Cubic TaRhCoCu from first principles

The starting structure is a calculated one from the Alexandria database (agm001344023).

Our DFT code relaxed the cell in r2SCAN, with our DFT code's soft PAW datasets, plane waves to 500 eV, Gaussian smearing of 0.1 eV. A copy was also relaxed with the hybrid HSE06 (our DFT code), PBEsol (our DFT code) and the machine-learned potential PET-OMat-S.

Computing times, on virtual CPUs of a shared Intel Xeon server
Method | k-points | One run
r2SCAN (our DFT code) | 11×11×11 | 50 s on 1 CPU
r2SCAN (VASP) | 11×11×11 | not given
PBEsol (our DFT code) | 11×11×11 | 36 s on 1 CPU
OFR2 (VASP) | 11×11×11 | not given
r2SCAN+rVV10 (our DFT code) | 11×11×11 | 41 s on 1 CPU
HSE06 (our DFT code) | 9×9×9 | 78 s on 4 CPUs
HISS (our DFT code) | 9×9×9 | 74 s on 4 CPUs
PET-OMat-S | n/a | under 1 s on 1 CPU
PBEsol+DMFT (w2dynamics) | 18×18×18 | not given
One run is the wall time to compute the 4-atom cell from scratch, at fixed geometry with those k-points, plus any analysis of its bands, orbitals and charges, which differs between methods. DMFT's k-points and times are for primitive cells, which can have fewer atoms, and one run covers its bands and all the iterations of its loop.

The properties listed below are for a state with no moment on Co. The Fermi velocity is from interpolated bands, which at times puts it 10 to 20% too low. HSE06 tends to make a metal's bands too wide and its moments too large, so a GGA is often nearer to measurement. The density of states is a broadened average over interpolated bands, and can be 20% or more from the value at the Fermi level itself.

Cubic, F-43m (No. 216), with a = 5.961 Å
Co 4c (1/4, 1/4, 1/4)
Cu 4b (0, 0, 1/2)
Rh 4d (1/4, 1/4, 3/4)
Ta 4a (0, 0, 0)

At 0 K, PBEsol finds no imaginary vibration at the zone centre.

Property | Method and value
Formation energy (eV/atom) | r2SCAN gives −0.214, HSE06 gives −0.186, PBEsol gives −0.253, PET-OMat-S gives −0.246
Volume per atom (Å³) | r2SCAN gives 13.24, HSE06 gives 13.21, PBEsol gives 13.09, PET-OMat-S gives 13.57
Bulk modulus (GPa) | HSE06 gives 241, PBEsol gives 246, PET-OMat-S gives 220
Density of states at E_F (states/eV per atom) | r2SCAN gives 0.27, HSE06 gives 0.15, PBEsol gives 0.30
Shear modulus (GPa) | HSE06 gives 78, PBEsol gives 48, PET-OMat-S gives 52
Highest phonon at Γ (cm⁻¹) | HSE06 gives 231, PBEsol gives 228, PET-OMat-S gives 217
Mean Fermi velocity (10⁵ m/s) | r2SCAN gives 4.1, HSE06 gives 5.1, PBEsol gives 4.1

It has no band gap in r2SCAN. It has none in HSE06 or HISS either. Dynamical mean-field theory (PBEsol+DMFT in w2dynamics; U = 7.3 eV and J = 0.88 eV on Co d; U = 4.5 eV and J = 0.67 eV on Rh d) describes the paramagnet at 600 K. Such results depend on U and J. The paramagnet is a Fermi liquid. It has a mass enhancement of 1.2 and no large unscreened d moment.